CsGaVO4 (Imm2)

The starting structure is that of CsAlTiO4 (Imm2), with Ti replaced by V, and Al replaced by Ga.

Method
VASP relaxed the atoms and the lattice in PBE+U, with PBE PAW potentials (O, V_pv, Ga_d, Cs_sv), a 520 eV cutoff, Gaussian smearing of 0.05 eV, U = 3.25 eV on V d and 3×3×3 k-points along the computed cell's own vectors. r2SCAN was run once at that geometry, with no U, from the same starting spins. The spins are collinear and spin–orbit coupling is left out, so no moment has an orbital part. An atom's moment is the part within a sphere round it, so the atoms' moments needn't add up to the cell's. In a test, such moments on V to Ni lay typically 0.2 to 0.4 μB from measured ordered moments. In a test, a search of spin orders like the one below ended with antiparallel spins for three in four known antiferromagnets, and with parallel ones for seven in eight ferromagnets.

Computing times, on virtual CPUs of a shared Intel Xeon server
Method | k-points | Work | Runs | Total CPU time
PBE+U (VASP) | 3×3×3 | 1 cell of 28 atoms, relaxed | 13 | 8.9 h
r2SCAN (VASP) | 3×3×3 | 1 cell of 28 atoms, fixed geometry | 1 | 91 min
A total includes any relaxation, mostly from another method's geometry, and further runs for band edges, spin states, other properties or references, whose cells and meshes can differ.

A machine-learned potential finds that the relaxed structure, once disturbed, distorts and gains about 6 meV per atom or more. The PBE+U formation energy is against the pure elements, each relaxed by the same method but with no U on V. It includes the fitted corrections of Wang et al. (2021) that the Materials Project uses: −0.687 eV for each O and −1.700 eV for each V. In a test on known compounds, such values lay typically 0.05 eV per atom from measured enthalpies, and over 0.18 in one case of ten. It doesn't show whether the crystal is stable against other compounds.

Structure
The crystal is orthorhombic (Imm2). Its 28-atom cell in POSCAR format:
CsGaVO4
1.0
2.8838 -4.6407 -5.2129
-2.8838 -4.6407 5.2129
-8.6514 4.6407 -5.2129
O V Ga Cs
16 4 4 4
Direct
0.9862 0.2274 0.7533
0.9862 0.4768 0.0027
0.5259 0.7671 0.7533
0.5259 0.0166 0.0027
0.295 0.0331 0.754
0.7208 0.459 0.754
0.1208 0.6896 0.8104
0.3104 0.3448 0.6552
0.9862 0.7274 0.2533
0.9862 0.9768 0.5027
0.5259 0.2671 0.2533
0.5259 0.5166 0.5027
0.295 0.5331 0.254
0.7208 0.959 0.254
0.1208 0.1896 0.3104
0.3104 0.8448 0.1552
0.5316 0.5248 0.6689
0.1442 0.1373 0.6689
0.5316 0.0248 0.1689
0.1442 0.6373 0.1689
0.3558 0.8569 0.833
0.9761 0.4772 0.833
0.3558 0.3569 0.333
0.9761 0.9772 0.333
0.5751 0.9625 0.5375
0.9461 0.027 0.973
0.5751 0.4625 0.0375
0.9461 0.527 0.473

Spin moments in μB, in the same order of atoms:
PBE+U: 0.01 −0.01 −0.01 0.01 0.02 −0.02 0.00 0.00 −0.01 0.01 0.01 −0.01 −0.02 0.02 0.00 0.00 0.94 −0.94 −0.94 0.94 0.00 0.00 0.00 0.00 0.00 0.00 0.00 0.00
r2SCAN: 0.01 −0.01 −0.01 0.01 0.02 −0.02 0.00 0.00 −0.01 0.01 0.01 −0.01 −0.02 0.02 0.00 0.00 0.87 −0.87 −0.87 0.87 0.00 0.00 0.00 0.00 0.00 0.00 0.00 0.00

Results
Property | Method and value
Net spin moment of the 28-atom cell | PBE+U gives 0.00 μB, r2SCAN gives 0.00 μB
Formation energy | PBE+U gives −2.312 eV/atom
Volume | PBE+U gives 19.93 Å³ per atom

In PBE+U the state given has antiparallel spins that cancel, and a gap at the computed k-points. Its spins started with sizes of 3 μB on V. The cell was doubled to hold this order. The crystal was first relaxed from a start with parallel spins, and two other patterns of signs were then tried at that geometry. The lower lay 87 meV per atom of V below the first state, so it was relaxed in its turn and is the one given. The first had parallel spins, with a net moment of 4.00 μB for this cell. An order that wasn't tried may lie lower. The relaxation kept the symmetry of the atoms and their starting spins. Any distortions of under 0.02 Å were then averaged out.